Relaxed structures: SrNiO2

In SrNiO2, the spins of the Ni atoms were started parallel, alternating in sign from one plane of Ni to the next, or absent. The atoms, the lattice and the sizes of the moments relaxed in each state.

SrNiO2 (Cmcm), spins ferromagnetic, relaxed in PBEsol (VASP):
{"group": "Cmcm", "cell": {"a": 3.661, "b": 16.119, "c": 3.707}, "sites": [["Ni", "4c", 0, 0.0646, 0.75], ["O", "4c", 0, 0.0512, 0.25], ["O", "4c", 0, 0.1803, 0.75], ["Sr", "4c", 0, 0.3333, 0.75]]}

SrNiO2 (Cmcm), spins alternating (001) planes, relaxed in PBEsol (VASP):
{"group": "Cmcm", "cell": {"a": 3.665, "b": 16.095, "c": 3.706}, "sites": [["Ni", "4c", 0, 0.0647, 0.25], ["O", "4c", 0, 0.0511, 0.75], ["O", "4c", 0, 0.1803, 0.25], ["Sr", "4c", 0, 0.3335, 0.25]]}

SrNiO2 (Cmcm), spins alternating (100) planes, relaxed in PBEsol (VASP):
{"group": "Cmcm", "cell": {"a": 3.657, "b": 16.138, "c": 3.709}, "sites": [["Ni", "4c", 0, 0.0645, 0.25], ["O", "4c", 0, 0.0512, 0.75], ["O", "4c", 0, 0.1803, 0.25], ["Sr", "4c", 0, 0.3331, 0.25]]}

SrNiO2 (Cmcm), no spin, relaxed in PBEsol (VASP):
{"group": "Cmcm", "cell": {"a": 3.665, "b": 16.089, "c": 3.706}, "sites": [["Ni", "4c", 0, 0.0647, 0.75], ["O", "4c", 0, 0.0511, 0.25], ["O", "4c", 0, 0.1803, 0.75], ["Sr", "4c", 0, 0.3335, 0.75]]}
